Relaxed structures: Ti4WRu3

Superlattices of Ti4WRu3 and Ta4WRu3 were built with (001) interfaces. Each has n planes of Ti and then n of Ta, and n was varied. Each stands free: its atoms and lattice relaxed, so the two kinds of layer share one in-plane lattice. The two pure crystals are given unstrained, in the same structure.

Ti4WRu3 (P4/mmm), relaxed in PBEsol (our DFT code):
{"group": "P4/mmm", "cell": {"a": 3.057, "c": 12.398}, "sites": [["Ru", "1d", 0.5, 0.5, 0.5], ["Ru", "2h", 0.5, 0.5, 0.2554], ["Ti", "2g", 0, 0, 0.131], ["Ti", "2g", 0, 0, 0.3768], ["W", "1c", 0.5, 0.5, 0]]}

Ti4WRu3 (P4/mmm), relaxed in OFR2 (VASP):
{"group": "P4/mmm", "cell": {"a": 3.064, "c": 12.448}, "sites": [["Ru", "1d", 0.5, 0.5, 0.5], ["Ru", "2h", 0.5, 0.5, 0.2558], ["Ti", "2g", 0, 0, 0.1312], ["Ti", "2g", 0, 0, 0.3768], ["W", "1c", 0.5, 0.5, 0]]}

Ti4WRu3 (P4/mmm), relaxed in r2SCAN+SOC (our DFT code):
{"group": "P4/mmm", "cell": {"a": 3.076, "c": 12.505}, "sites": [["Ru", "1d", 0.5, 0.5, 0.5], ["Ru", "2h", 0.5, 0.5, 0.2559], ["Ti", "2g", 0, 0, 0.1315], ["Ti", "2g", 0, 0, 0.3769], ["W", "1c", 0.5, 0.5, 0]]}

Ti4WRu3 (P4/mmm), relaxed in HSE06 (our DFT code):
{"group": "P4/mmm", "cell": {"a": 3.061, "c": 12.513}, "sites": [["Ru", "1d", 0.5, 0.5, 0.5], ["Ru", "2h", 0.5, 0.5, 0.2571], ["Ti", "2g", 0, 0, 0.1328], ["Ti", "2g", 0, 0, 0.3772], ["W", "1c", 0.5, 0.5, 0]]}

Ti4WRu3 (P4/mmm), relaxed in HISS+SOC (our DFT code):
{"group": "P4/mmm", "cell": {"a": 3.054, "c": 12.503}, "sites": [["Ru", "1d", 0.5, 0.5, 0.5], ["Ru", "2h", 0.5, 0.5, 0.2575], ["Ti", "2g", 0, 0, 0.134], ["Ti", "2g", 0, 0, 0.3774], ["W", "1c", 0.5, 0.5, 0]]}

Ta2Ti2WRu3 (P4mm), 2 + 2 superlattice, relaxed in PBEsol (our DFT code):
{"group": "P4mm", "cell": {"a": 3.117, "c": 12.483}, "sites": [["Ru", "1b", 0.5, 0.5, 0.2548], ["Ru", "1b", 0.5, 0.5, 0.5036], ["Ru", "1b", 0.5, 0.5, 0.7443], ["Ta", "1a", 0, 0, 0.121], ["Ta", "1a", 0, 0, 0.38], ["Ti", "1a", 0, 0, 0.6306], ["Ti", "1a", 0, 0, 0.8702], ["W", "1b", 0.5, 0.5, 0.9954]]}

Ta2Ti2WRu3 (P4mm), 2 + 2 superlattice, relaxed in OFR2 (VASP):
{"group": "P4mm", "cell": {"a": 3.124, "c": 12.52}, "sites": [["Ru", "1b", 0.5, 0.5, 0.255], ["Ru", "1b", 0.5, 0.5, 0.5032], ["Ru", "1b", 0.5, 0.5, 0.7441], ["Ta", "1a", 0, 0, 0.1211], ["Ta", "1a", 0, 0, 0.3798], ["Ti", "1a", 0, 0, 0.6306], ["Ti", "1a", 0, 0, 0.8704], ["W", "1b", 0.5, 0.5, 0.9959]]}

Ta2Ti2WRu3 (P4mm), 2 + 2 superlattice, relaxed in r2SCAN+SOC (our DFT code):
{"group": "P4mm", "cell": {"a": 3.134, "c": 12.575}, "sites": [["Ru", "1b", 0.5, 0.5, 0.2553], ["Ru", "1b", 0.5, 0.5, 0.5026], ["Ru", "1b", 0.5, 0.5, 0.744], ["Ta", "1a", 0, 0, 0.1211], ["Ta", "1a", 0, 0, 0.3798], ["Ti", "1a", 0, 0, 0.6307], ["Ti", "1a", 0, 0, 0.8703], ["W", "1b", 0.5, 0.5, 0.9961]]}

Ta2Ti2WRu3 (P4mm), 2 + 2 superlattice, relaxed in HSE06 (our DFT code):
{"group": "P4mm", "cell": {"a": 3.124, "c": 12.558}, "sites": [["Ru", "1b", 0.5, 0.5, 0.2558], ["Ru", "1b", 0.5, 0.5, 0.5027], ["Ru", "1b", 0.5, 0.5, 0.7434], ["Ta", "1a", 0, 0, 0.1203], ["Ta", "1a", 0, 0, 0.3798], ["Ti", "1a", 0, 0, 0.6311], ["Ti", "1a", 0, 0, 0.8707], ["W", "1b", 0.5, 0.5, 0.9963]]}

Ta2Ti2WRu3 (P4mm), 2 + 2 superlattice, relaxed in HISS+SOC (our DFT code):
{"group": "P4mm", "cell": {"a": 3.119, "c": 12.542}, "sites": [["Ru", "1b", 0.5, 0.5, 0.2566], ["Ru", "1b", 0.5, 0.5, 0.5021], ["Ru", "1b", 0.5, 0.5, 0.7429], ["Ta", "1a", 0, 0, 0.1207], ["Ta", "1a", 0, 0, 0.3798], ["Ti", "1a", 0, 0, 0.6313], ["Ti", "1a", 0, 0, 0.8703], ["W", "1b", 0.5, 0.5, 0.9963]]}

Ta2Ti2WRu3 (P4/mmm), 4 + 4 superlattice, relaxed in PBEsol (our DFT code):
{"group": "P4/mmm", "cell": {"a": 3.115, "c": 24.989}, "sites": [["Ru", "1c", 0.5, 0.5, 0], ["Ru", "1d", 0.5, 0.5, 0.5], ["Ru", "2h", 0.5, 0.5, 0.1254], ["Ru", "2h", 0.5, 0.5, 0.38], ["Ta", "2g", 0, 0, 0.0639], ["Ta", "2g", 0, 0, 0.1931], ["Ti", "2g", 0, 0, 0.3187], ["Ti", "2g", 0, 0, 0.4395], ["W", "2h", 0.5, 0.5, 0.2551]]}

Ta2Ti2WRu3 (P4/mmm), 4 + 4 superlattice, relaxed in OFR2 (VASP):
{"group": "P4/mmm", "cell": {"a": 3.123, "c": 25.044}, "sites": [["Ru", "1c", 0.5, 0.5, 0], ["Ru", "1d", 0.5, 0.5, 0.5], ["Ru", "2h", 0.5, 0.5, 0.125], ["Ru", "2h", 0.5, 0.5, 0.3798], ["Ta", "2g", 0, 0, 0.0638], ["Ta", "2g", 0, 0, 0.1929], ["Ti", "2g", 0, 0, 0.3185], ["Ti", "2g", 0, 0, 0.4394], ["W", "2h", 0.5, 0.5, 0.2546]]}

Ta2Ti2WRu3 (P4/mmm), 4 + 4 superlattice, relaxed in r2SCAN+SOC (our DFT code):
{"group": "P4/mmm", "cell": {"a": 3.134, "c": 25.141}, "sites": [["Ru", "1c", 0.5, 0.5, 0], ["Ru", "1d", 0.5, 0.5, 0.5], ["Ru", "2h", 0.5, 0.5, 0.1247], ["Ru", "2h", 0.5, 0.5, 0.3798], ["Ta", "2g", 0, 0, 0.0638], ["Ta", "2g", 0, 0, 0.1927], ["Ti", "2g", 0, 0, 0.3185], ["Ti", "2g", 0, 0, 0.4394], ["W", "2h", 0.5, 0.5, 0.2543]]}

Ta2Ti2WRu3 (P4/mmm), 4 + 4 superlattice, relaxed in HSE06 (our DFT code):
{"group": "P4/mmm", "cell": {"a": 3.125, "c": 25.1}, "sites": [["Ru", "1c", 0.5, 0.5, 0], ["Ru", "1d", 0.5, 0.5, 0.5], ["Ru", "2h", 0.5, 0.5, 0.1245], ["Ru", "2h", 0.5, 0.5, 0.38], ["Ta", "2g", 0, 0, 0.0642], ["Ta", "2g", 0, 0, 0.1933], ["Ti", "2g", 0, 0, 0.3187], ["Ti", "2g", 0, 0, 0.4394], ["W", "2h", 0.5, 0.5, 0.2543]]}

Ta2Ti2WRu3 (P4/mmm), 4 + 4 superlattice, relaxed in HISS+SOC (our DFT code):
{"group": "P4/mmm", "cell": {"a": 3.118, "c": 25.086}, "sites": [["Ru", "1c", 0.5, 0.5, 0], ["Ru", "1d", 0.5, 0.5, 0.5], ["Ru", "2h", 0.5, 0.5, 0.1243], ["Ru", "2h", 0.5, 0.5, 0.38], ["Ta", "2g", 0, 0, 0.0642], ["Ta", "2g", 0, 0, 0.1931], ["Ti", "2g", 0, 0, 0.3191], ["Ti", "2g", 0, 0, 0.4395], ["W", "2h", 0.5, 0.5, 0.2542]]}

Ta4WRu3 (P4/mmm), relaxed in PBEsol (our DFT code):
{"group": "P4/mmm", "cell": {"a": 3.174, "c": 12.496}, "sites": [["Ru", "1d", 0.5, 0.5, 0.5], ["Ru", "2h", 0.5, 0.5, 0.2555], ["Ta", "2g", 0, 0, 0.1252], ["Ta", "2g", 0, 0, 0.3771], ["W", "1c", 0.5, 0.5, 0]]}

Ta4WRu3 (P4/mmm), relaxed in OFR2 (VASP):
{"group": "P4/mmm", "cell": {"a": 3.18, "c": 12.521}, "sites": [["Ru", "1d", 0.5, 0.5, 0.5], ["Ru", "2h", 0.5, 0.5, 0.2556], ["Ta", "2g", 0, 0, 0.1251], ["Ta", "2g", 0, 0, 0.3772], ["W", "1c", 0.5, 0.5, 0]]}

Ta4WRu3 (P4/mmm), relaxed in r2SCAN+SOC (our DFT code):
{"group": "P4/mmm", "cell": {"a": 3.187, "c": 12.584}, "sites": [["Ru", "1d", 0.5, 0.5, 0.5], ["Ru", "2h", 0.5, 0.5, 0.2558], ["Ta", "2g", 0, 0, 0.125], ["Ta", "2g", 0, 0, 0.3771], ["W", "1c", 0.5, 0.5, 0]]}

Ta4WRu3 (P4/mmm), relaxed in HSE06 (our DFT code):
{"group": "P4/mmm", "cell": {"a": 3.173, "c": 12.621}, "sites": [["Ru", "1d", 0.5, 0.5, 0.5], ["Ru", "2h", 0.5, 0.5, 0.2556], ["Ta", "2g", 0, 0, 0.1241], ["Ta", "2g", 0, 0, 0.3775], ["W", "1c", 0.5, 0.5, 0]]}

Ta4WRu3 (P4/mmm), relaxed in HISS+SOC (our DFT code):
{"group": "P4/mmm", "cell": {"a": 3.162, "c": 12.622}, "sites": [["Ru", "1d", 0.5, 0.5, 0.5], ["Ru", "2h", 0.5, 0.5, 0.2553], ["Ta", "2g", 0, 0, 0.1244], ["Ta", "2g", 0, 0, 0.3773], ["W", "1c", 0.5, 0.5, 0]]}
